Relaxed structures: Ti2AlC

In Ti2AlC, one Ti atom in 14 (site 1 of 2) was replaced by V or Zr. All runs used one cell of 28 atoms, in which the atoms and the lattice relaxed.

Ti2AlC (R3m), relaxed in HSE06:
{"group": "R3m", "cell": {"a": 3.038, "c": 20.594}, "sites": [["Al", "3a", 0, 0, 0.4449], ["C", "3a", 0, 0, 0.6121], ["Ti", "3a", 0, 0, 0.2228], ["Ti", "3a", 0, 0, 0.9997]]}

V substituting for Ti (site 1 of 2) in Ti2AlC (R3m), 1 in 14, relaxed in r2SCAN:
{"group": "R3", "cell": {"a": 8.038, "c": 20.569}, "sites": [["Al", "3a", 0, 0, 0.5551], ["Al", "9b", 0.0514, 0.8126, 0.2218], ["Al", "9b", 0.1488, 0.4355, 0.5567], ["C", "3a", 0, 0, 0.3875], ["C", "9b", 0.047, 0.8127, 0.0541], ["C", "9b", 0.1431, 0.4283, 0.3876], ["Ti", "3a", 0, 0, 0.777], ["Ti", "9b", 0.0461, 0.8076, 0.444], ["Ti", "9b", 0.0483, 0.8094, 0.6658], ["Ti", "9b", 0.142, 0.427, 0.7778], ["Ti", "9b", 0.1428, 0.4282, 0.9992], ["V", "3a", 0, 0, 0.0033]]}

V substituting for Ti (site 1 of 2) in Ti2AlC (R3m), 1 in 14, relaxed in PBEsol:
{"group": "R3", "cell": {"a": 7.996, "c": 20.43}, "sites": [["Al", "3a", 0, 0, 0.445], ["Al", "9b", 0.0466, 0.2314, 0.1101], ["Al", "9b", 0.1457, 0.7178, 0.445], ["C", "3a", 0, 0, 0.6124], ["C", "9b", 0.0482, 0.2384, 0.279], ["C", "9b", 0.1458, 0.7138, 0.6125], ["Ti", "3a", 0, 0, 0.2231], ["Ti", "9b", 0.0479, 0.2385, 0.6674], ["Ti", "9b", 0.0482, 0.2395, 0.8889], ["Ti", "9b", 0.1409, 0.7127, 0.2228], ["Ti", "9b", 0.1428, 0.715, 0.0008], ["V", "3a", 0, 0, 0.9966]]}

V substituting for Ti (site 1 of 2) in Ti2AlC (R3m), 1 in 14, relaxed in r2SCAN+D3(BJ)-ATM:
{"group": "R3", "cell": {"a": 8.011, "c": 20.497}, "sites": [["Al", "3a", 0, 0, 0.4449], ["Al", "9b", 0.0466, 0.2312, 0.11], ["Al", "9b", 0.1459, 0.7181, 0.4449], ["C", "3a", 0, 0, 0.6125], ["C", "9b", 0.0482, 0.2384, 0.2791], ["C", "9b", 0.146, 0.7137, 0.6126], ["Ti", "3a", 0, 0, 0.2229], ["Ti", "9b", 0.048, 0.2385, 0.6677], ["Ti", "9b", 0.0483, 0.2397, 0.8886], ["Ti", "9b", 0.1409, 0.7128, 0.2225], ["Ti", "9b", 0.1428, 0.7149, 0.0011], ["V", "3a", 0, 0, 0.9969]]}

V substituting for Ti (site 1 of 2) in Ti2AlC (R3m), 1 in 14, relaxed in HSE06:
{"group": "R3", "cell": {"a": 8.008, "c": 20.486}, "sites": [["Al", "3a", 0, 0, 0.445], ["Al", "9b", 0.0467, 0.2316, 0.11], ["Al", "9b", 0.146, 0.7183, 0.445], ["C", "3a", 0, 0, 0.6126], ["C", "9b", 0.0482, 0.2384, 0.2791], ["C", "9b", 0.1463, 0.7136, 0.6126], ["Ti", "3a", 0, 0, 0.2232], ["Ti", "9b", 0.0479, 0.2384, 0.6671], ["Ti", "9b", 0.0483, 0.2397, 0.8891], ["Ti", "9b", 0.1406, 0.7124, 0.2229], ["Ti", "9b", 0.1428, 0.7149, 0.0005], ["V", "3a", 0, 0, 0.9961]]}

Zr substituting for Ti (site 1 of 2) in Ti2AlC (R3m), 1 in 14, relaxed in r2SCAN:
{"group": "R3", "cell": {"a": 8.125, "c": 20.755}, "sites": [["Al", "3a", 0, 0, 0.5558], ["Al", "9b", 0.0376, 0.802, 0.2223], ["Al", "9b", 0.1227, 0.4046, 0.5533], ["C", "3a", 0, 0, 0.3887], ["C", "9b", 0.0486, 0.8059, 0.0551], ["C", "9b", 0.1428, 0.4293, 0.3892], ["Ti", "3a", 0, 0, 0.7797], ["Ti", "9b", 0.0451, 0.8109, 0.6677], ["Ti", "9b", 0.0474, 0.8104, 0.4442], ["Ti", "9b", 0.1428, 0.4316, 0.0007], ["Ti", "9b", 0.1439, 0.4307, 0.7766], ["Zr", "3a", 0, 0, 0.9921]]}

Zr substituting for Ti (site 1 of 2) in Ti2AlC (R3m), 1 in 14, relaxed in PBEsol:
{"group": "R3", "cell": {"a": 8.076, "c": 20.629}, "sites": [["Al", "3a", 0, 0, 0.5557], ["Al", "9b", 0.0389, 0.8028, 0.2223], ["Al", "9b", 0.1254, 0.4078, 0.5531], ["C", "3a", 0, 0, 0.3888], ["C", "9b", 0.0485, 0.8059, 0.0553], ["C", "9b", 0.1428, 0.4292, 0.3892], ["Ti", "3a", 0, 0, 0.7792], ["Ti", "9b", 0.0452, 0.8107, 0.6677], ["Ti", "9b", 0.0476, 0.8106, 0.4441], ["Ti", "9b", 0.1429, 0.4314, 0.0008], ["Ti", "9b", 0.1438, 0.4305, 0.7766], ["Zr", "3a", 0, 0, 0.9926]]}

Zr substituting for Ti (site 1 of 2) in Ti2AlC (R3m), 1 in 14, relaxed in r2SCAN+D3(BJ)-ATM:
{"group": "R3", "cell": {"a": 8.097, "c": 20.679}, "sites": [["Al", "3a", 0, 0, 0.5558], ["Al", "9b", 0.0375, 0.8019, 0.2223], ["Al", "9b", 0.1223, 0.4041, 0.5533], ["C", "3a", 0, 0, 0.3888], ["C", "9b", 0.0486, 0.8059, 0.0551], ["C", "9b", 0.1429, 0.4293, 0.3893], ["Ti", "3a", 0, 0, 0.78], ["Ti", "9b", 0.045, 0.8109, 0.6675], ["Ti", "9b", 0.0473, 0.8103, 0.4444], ["Ti", "9b", 0.1428, 0.4316, 0.0005], ["Ti", "9b", 0.1439, 0.4308, 0.7768], ["Zr", "3a", 0, 0, 0.9918]]}

Zr substituting for Ti (site 1 of 2) in Ti2AlC (R3m), 1 in 14, relaxed in HSE06:
{"group": "R3", "cell": {"a": 8.093, "c": 20.699}, "sites": [["Al", "3a", 0, 0, 0.5556], ["Al", "9b", 0.039, 0.803, 0.2221], ["Al", "9b", 0.1265, 0.4093, 0.553], ["C", "3a", 0, 0, 0.3887], ["C", "9b", 0.0487, 0.8054, 0.0554], ["C", "9b", 0.1427, 0.4292, 0.3889], ["Ti", "3a", 0, 0, 0.7789], ["Ti", "9b", 0.0451, 0.8105, 0.6681], ["Ti", "9b", 0.0481, 0.8108, 0.444], ["Ti", "9b", 0.1432, 0.4314, 0.0011], ["Ti", "9b", 0.1437, 0.4303, 0.7764], ["Zr", "3a", 0, 0, 0.9932]]}
